Relaxed structures: MoCrO6

In MoCrO6, every O atom was replaced by S or Se. Each began in the structure of MoCrO6, and the atoms and the lattice relaxed within its symmetry.

MoCrO6 (Pm), relaxed in PBE+D3(BJ):
{"group": "Pm", "cell": {"a": 4.291, "b": 6.143, "c": 4.954, "beta": 113.87}, "sites": [["Cr", "1a", 0.7803, 0, 0.9157], ["Mo", "1b", 0.1984, 0.5, 0.1004], ["O", "1a", 0.4307, 0, 0.6362], ["O", "1a", 0.7027, 0, 0.2008], ["O", "1b", 0.2777, 0.5, 0.464], ["O", "1b", 0.5944, 0.5, 0.0919], ["O", "2c", 0.0079, 0.236, 0.9114]]}
